Crystal record: HfVOs4 (P63/mmc)

The starting structure is that of HfMn2 (P63/mmc), with the Hf on one of its sites replaced by V, and Mn replaced by Os.

Method
VASP relaxed the atoms and the lattice in PBE, with PBE PAW potentials (V_pv, Hf_pv, Os), a 520 eV cutoff, Gaussian smearing of 0.1 eV and 6×6×2 k-points along the computed cell's own vectors. The spins are collinear and spin–orbit coupling is left out, so no moment has an orbital part. An atom's moment is the part within a sphere round it, so the atoms' moments needn't add up to the cell's.

Computing times, on virtual CPUs of a shared Intel Xeon server
Method | k-points | Work | Runs | Total CPU time
PBE (VASP) | 6×6×2 | 1 cell of 24 atoms, relaxed | 4 | 8.1 h
A total includes any relaxation, mostly from another method's geometry, and further runs for band edges, spin states, other properties or references, whose cells and meshes can differ.

A machine-learned potential finds that the relaxed structure, once disturbed, distorts and gains about 28 meV per atom or more. The PBE formation energy is against the pure elements, each relaxed by the same method, and has no fitted corrections. In a test on known compounds, such values lay typically 0.05 eV per atom from measured enthalpies, and over 0.18 in one case of ten. It doesn't show whether the crystal is stable against other compounds.

Results
Property | Method and value
Net spin moment of the 24-atom cell | PBE gives 0.00 μB
Formation energy | PBE gives −0.091 eV/atom
Volume | PBE gives 16.13 Å³ per atom

In PBE the state given has no atom with a moment of 0.1 μB or more, and no gap or one of under 0.1 eV. Its spins started with sizes of 2.5 μB on V. The crystal was first relaxed from a start with parallel spins, and two other patterns of signs were then tried at that geometry. Both ended with much the same moments as the first. An order that wasn't tried may lie lower. The relaxation kept the symmetry of the atoms and their starting spins. Any distortions of under 0.02 Å were then averaged out.

Structure
The crystal is hexagonal (P63/mmc). Its 24-atom cell in extended XYZ format, in Å:
24
Lattice="5.1462 0 0 -2.5731 4.4567 0 0 0 16.8795" pbc="T T T"
V 0 0 7.189
V 0 0 9.69
V 0 0 15.629
V 0 0 1.25
Hf 0 2.971 11.005
Hf 2.573 1.486 5.874
Hf 2.573 1.486 2.565
Hf 0 2.971 14.314
Os 0 2.971 6.279
Os 2.573 1.486 10.6
Os 2.573 1.486 14.719
Os 0 2.971 2.16
Os -1.287 2.228 8.44
Os 1.287 2.228 8.44
Os 2.573 0 8.44
Os -1.287 2.228 0
Os 1.287 2.228 0
Os 2.573 0 0
Os 1.344 3.747 4.22
Os -1.344 3.747 4.22
Os 0 1.419 4.22
Os 1.229 0.709 12.66
Os 3.917 0.709 12.66
Os 2.573 3.038 12.66

Spin moments in μB, in the same order of atoms:
PBE: 0.00 0.00 0.00 0.00 0.00 0.00 0.00 0.00 0.00 0.00 0.00 0.00 0.00 0.00 0.00 0.00 0.00 0.00 0.00 0.00 0.00 0.00 0.00 0.00